Trigonal TiNb2Si2C5 from first principles

TiNb2Si2C5 was derived from HfNb2Si2C5 (R3m; itself made from SiC by substitution) by replacing Hf by Ti.

How was it computed?
The geometry is from r2SCAN (our DFT code, 500 eV cutoff) under symmetry constraints. Values from the hybrid HSE06 (our DFT code), PBEsol (our DFT code) and the machine-learned potential PET-OMat-S follow a separate relaxation.

Computing times, on virtual CPUs of a shared AMD EPYC server
Method | k-points | One run
r2SCAN (our DFT code) | 10×10×10 | 2.1 min on 1 CPU
PBEsol (our DFT code) | 10×10×10 | 61 s on 1 CPU
r2SCAN-L (VASP) | 10×10×10 | not given
r2SCAN+SOC (our DFT code) | 10×10×10 | 2.6 min on 2 CPUs
HSE06 (our DFT code) | 10×10×10 | 73 s on 12 CPUs
HISS (our DFT code) | 10×10×10 | 85 s on 12 CPUs
PET-OMat-S | n/a | under 1 s on 1 CPU
One run is the wall time to compute the 10-atom cell from scratch, at fixed geometry with those k-points, plus any analysis of its bands, orbitals and charges, which differs between methods.

The formation energy's elemental references include diamond-cubic C. HSE06 tends to make a metal's bands too wide and its moments too large, so a GGA is often nearer to measurement. The density of states is a broadened average over interpolated bands, and can be 20% or more from the value at the Fermi level itself.

What does the calculation predict?
Property | r2SCAN | HSE06 | PBEsol | PET-OMat-S
Formation energy (eV/atom) | −0.071 | 0.001 | 0.061 | 0.052
Volume per atom (Å³) | 12.48 | 12.35 | 12.30 | 12.67
Bulk modulus (GPa) | n/a | n/a | 195 | 180
Density of states at E_F (states/eV per atom) | 0.37 | 0.28 | 0.40 | n/a
Shear modulus (GPa) | n/a | n/a | 62 | 62
Debye temperature from elasticity (K) | n/a | n/a | 527 | 528
Highest phonon at Γ (cm⁻¹) | 764 | n/a | 749 | 760

It has no band gap in r2SCAN. It has none in HSE06 or HISS either.

What is known of its stability?
At 0 K, r2SCAN finds no imaginary vibration at the zone centre.

Where are the atoms?
The crystal is trigonal (R3m). Its primitive cell in extended XYZ format, in Å:
10
Lattice="-3.2455 0 0 1.6227 -2.8106 0 1.6227 0.9369 13.6844" pbc="T T T"
C 0 0 5.374
C -1.623 -0.937 2.9
C 1.623 -0.937 10.801
C 0 -1.874 8.379
C 0 -1.874 13.599
Si 0 0 3.439
Si 1.623 -0.937 8.937
Nb -1.623 -0.937 0.704
Nb 0 -1.874 6.214
Ti 0 -1.874 11.498